Relaxed structures: Co3Pt2NiSi3

Films of Co3Pt2NiSi3 with (11-20) faces were cut to different thicknesses. Each has the bulk's composition, and bare surfaces. Indices refer to the conventional cell of the ordered crystal (P3m1). The in-plane lattice was held at the bulk's, and all atoms relaxed.

The (11-20) surface of Co3Pt2NiSi3 (P3m1), 3.8 Å film, spin-polarized, relaxed in PBEsol:
18
Lattice="9.3448 0 0 0 6.581 0 0 0 14.9007" pbc="T T F"
Si 9.276 3.295 6.19
Si 3.129 1.035 6.47
Pt 5.5 1.141 6.482
Pt 2.249 3.199 6.539
Si 6.298 5.517 6.47
Co 7.101 3.365 6.582
Ni 3.963 5.505 6.6
Co 0.597 1.059 6.717
Co 8.611 5.499 6.763
Co 8.611 2.208 8.138
Co 0.597 4.35 8.184
Co 7.101 0.075 8.319
Ni 3.963 2.215 8.301
Si 6.298 2.226 8.43
Si 3.129 4.325 8.43
Pt 5.5 4.431 8.419
Pt 2.249 6.489 8.362
Si 9.276 0.005 8.71

The (11-20) surface of Co3Pt2NiSi3 (P3m1), 3.8 Å film, spin-polarized, relaxed in r2SCAN (doubtful):
18
Lattice="9.3791 0 0 0 6.5934 0 0 0 14.9007" pbc="T T F"
Si 9.321 3.351 6.223
Si 6.302 5.511 6.426
Si 3.167 1.039 6.472
Pt 5.539 1.118 6.513
Pt 2.273 3.199 6.544
Co 7.053 3.292 6.489
Ni 3.984 5.515 6.582
Co 0.648 1.109 6.692
Co 8.609 5.536 6.709
Co 8.609 2.239 8.192
Co 0.648 4.405 8.209
Ni 3.984 2.219 8.319
Si 3.167 4.336 8.428
Pt 5.539 4.414 8.388
Pt 2.273 6.496 8.356
Co 7.053 6.589 8.412
Si 6.302 2.214 8.474
Si 9.321 0.054 8.677

The (11-20) surface of Co3Pt2NiSi3 (P3m1), 5.7 Å film, spin-polarized, relaxed in PBEsol:
27
Lattice="9.3448 0 0 0 6.581 0 0 0 16.8014" pbc="T T F"
Si 3.088 1.085 6.423
Pt 5.467 1.096 6.507
Pt 2.289 3.284 6.506
Si 6.322 5.473 6.468
Co 0.698 1.086 6.596
Co 7.046 3.282 6.554
Si 9.278 3.299 6.571
Ni 3.946 5.523 6.602
Co 8.591 5.501 6.597
Pt 2.305 0.019 8.401
Si 9.256 0.017 8.401
Ni 3.925 2.19 8.401
Si 6.355 2.16 8.401
Co 8.578 2.18 8.401
Co 0.714 4.436 8.401
Si 3.081 4.371 8.401
Pt 5.463 4.361 8.401
Co 7.047 6.562 8.401
Co 0.698 1.086 10.205
Co 7.046 3.282 10.248
Si 9.278 3.299 10.23
Ni 3.946 5.523 10.2
Co 8.591 5.501 10.205
Pt 5.467 1.096 10.294
Pt 2.289 3.284 10.295
Si 6.322 5.473 10.334
Si 3.088 1.085 10.379

The (11-20) surface of Co3Pt2NiSi3 (P3m1), 5.7 Å film, spin-polarized, relaxed in r2SCAN (doubtful):
27
Lattice="9.3791 0 0 0 6.5934 0 0 0 16.8014" pbc="T T F"
Si 3.111 1.101 6.428
Pt 5.468 1.1 6.506
Pt 2.318 3.307 6.481
Co 7.044 3.287 6.526
Si 6.315 5.504 6.468
Co 0.747 1.107 6.612
Si 9.33 3.315 6.596
Ni 3.947 5.531 6.579
Co 8.607 5.497 6.559
Pt 2.323 0.009 8.401
Si 6.392 2.149 8.401
Ni 3.942 2.204 8.401
Co 8.619 2.158 8.401
Co 0.743 4.428 8.401
Si 3.095 4.376 8.401
Pt 5.48 4.366 8.401
Co 7.055 6.566 8.401
Si 9.265 6.551 8.401
Co 0.747 1.107 10.19
Si 9.33 3.315 10.205
Ni 3.947 5.531 10.222
Co 8.607 5.497 10.243
Pt 5.468 1.1 10.295
Pt 2.318 3.307 10.32
Co 7.044 3.287 10.275
Si 6.315 5.504 10.333
Si 3.111 1.101 10.374

The (11-20) surface of Co3Pt2NiSi3 (P3m1), 7.6 Å film, spin-polarized, relaxed in PBEsol:
36
Lattice="9.3448 0 0 0 6.581 0 0 0 18.7021" pbc="T T F"
Si 3.071 1.069 6.383
Pt 5.459 1.12 6.507
Pt 2.284 3.268 6.481
Si 6.354 5.5 6.464
Co 0.671 1.042 6.634
Co 7.034 3.298 6.552
Si 9.271 3.302 6.581
Ni 3.953 5.518 6.564
Co 8.63 5.542 6.648
Pt 2.315 0.011 8.384
Ni 3.913 2.182 8.387
Si 6.359 2.176 8.424
Co 8.576 2.164 8.387
Co 0.74 4.424 8.402
Si 3.079 4.37 8.379
Pt 5.45 4.373 8.389
Co 7.034 6.575 8.39
Si 9.258 0.004 8.531
Si 9.258 3.294 10.171
Co 0.74 1.134 10.3
Si 3.079 1.08 10.323
Pt 5.45 1.082 10.313
Pt 2.315 3.301 10.318
Co 7.034 3.284 10.312
Ni 3.913 5.472 10.315
Si 6.359 5.467 10.278
Co 8.576 5.454 10.315
Co 7.034 0.008 12.15
Si 9.271 0.012 12.122
Ni 3.953 2.228 12.138
Co 8.63 2.252 12.054
Co 0.671 4.332 12.068
Si 6.354 2.209 12.238
Pt 5.459 4.411 12.195
Pt 2.284 6.559 12.221
Si 3.071 4.36 12.319

The (11-20) surface of Co3Pt2NiSi3 (P3m1), 7.6 Å film, spin-polarized, relaxed in r2SCAN (doubtful):
36
Lattice="9.3791 0 0 0 6.5934 0 0 0 18.7021" pbc="T T F"
Si 3.114 1.109 6.377
Pt 2.315 3.315 6.441
Pt 5.477 1.114 6.505
Co 7.039 3.281 6.508
Ni 3.951 5.535 6.54
Si 6.333 5.517 6.453
Co 0.735 1.1 6.62
Si 9.325 3.323 6.599
Co 8.621 5.521 6.612
Pt 2.333 0.007 8.372
Ni 3.926 2.188 8.386
Si 6.383 2.169 8.43
Co 8.604 2.16 8.38
Co 0.748 4.41 8.422
Si 3.084 4.373 8.378
Pt 5.462 4.372 8.377
Co 7.055 6.577 8.392
Si 9.286 6.564 8.502
Si 9.286 3.267 10.2
Co 0.748 1.114 10.28
Si 3.084 1.077 10.324
Pt 5.462 1.075 10.325
Pt 2.333 3.304 10.33
Co 7.055 3.28 10.31
Ni 3.926 5.485 10.316
Si 6.383 5.465 10.272
Co 8.604 5.457 10.322
Si 9.325 0.027 12.103
Co 8.621 2.224 12.09
Co 0.735 4.397 12.082
Ni 3.951 2.238 12.162
Si 6.333 2.22 12.249
Pt 5.477 4.411 12.197
Co 7.039 6.578 12.194
Pt 2.315 0.018 12.261
Si 3.114 4.406 12.325
